Crystal record: TiNbVSn (F-43m)

The starting structure is a calculated one from the Alexandria database (agm001291860).

The geometry is from r2SCAN (our DFT code, 500 eV cutoff) under symmetry constraints. Values from PBEsol (our DFT code) and the machine-learned potential SevenNet-l3i5 follow a separate relaxation.

Computing times, on virtual CPUs of a shared AMD EPYC server
Method | k-points | One run
r2SCAN (our DFT code) | 10×10×10 | 69 s on 1 CPU
r2SCAN (VASP) | 10×10×10 | not given
PBEsol (our DFT code) | 10×10×10 | 40 s on 1 CPU
r2SCAN (our DFT code, second run) | 10×10×10 | 47 s on 1 CPU
SevenNet-l3i5 | n/a | under 1 s on 1 CPU
PBEsol+DMFT (w2dynamics) | 8×8×8 | not given
One run is the wall time to compute the 4-atom cell from scratch, at fixed geometry with those k-points, plus any analysis of its bands, orbitals and charges, which differs between methods. DMFT's k-points and times are for primitive cells, which can have fewer atoms, and one run covers its bands and all the iterations of its loop.

r2SCAN tends to overstate a metal's moments. The Fermi velocity is from interpolated bands, which at times puts it 10 to 20% too low. The density of states is a broadened average over interpolated bands, and can be 20% or more from the value at the Fermi level itself. The spins were started parallel, and another order may lie lower.

The crystal is cubic (F-43m). Its primitive cell in JSON:
{"lattice_angstrom": [[0.0, 3.2605, 3.2605], [3.2605, 0.0, 3.2605], [3.2605, 3.2605, 0.0]], "species": ["Ti", "V", "Nb", "Sn"], "fractional": [[0.0, 0.0, 0.0], [0.5, 0.5, 0.5], [0.75, 0.75, 0.75], [0.25, 0.25, 0.25]]}

At 0 K, PBEsol finds no imaginary vibration at the zone centre.

Formation energy (eV/atom): PBEsol gives −0.198, SevenNet-l3i5 gives −0.082
Spin moment per atom (μB): PBEsol gives 0.04
Volume per atom (Å³): PBEsol gives 16.52, SevenNet-l3i5 gives 17.39
Bulk modulus (GPa): PBEsol gives 151, SevenNet-l3i5 gives 139
Density of states at E_F (states/eV per atom): PBEsol gives 0.51
Shear modulus (GPa): PBEsol gives 47, SevenNet-l3i5 gives 21
Debye temperature from elasticity (K): PBEsol gives 321, SevenNet-l3i5 gives 220
Highest phonon at Γ (cm⁻¹): PBEsol gives 267, SevenNet-l3i5 gives 233
Mean Fermi velocity (10⁵ m/s): PBEsol gives 2.3

The hybrid HSE06 in our DFT code has no result, as its electronic state failed the program's own checks. The hybrid HSE12s in our DFT code has no result, as its electronic state failed the program's own checks. Dynamical mean-field theory (PBEsol+DMFT in w2dynamics; U = 3 eV and J = 0.48 eV on Nb d; U = 3.7 eV and J = 0.57 eV on Ti d; U = 4.9 eV and J = 0.64 eV on V d) describes the paramagnet at 600 K. Such results depend on U and J. The paramagnet is a semimetal, or has a gap too narrow to survive at this temperature. It has no large unscreened d moment.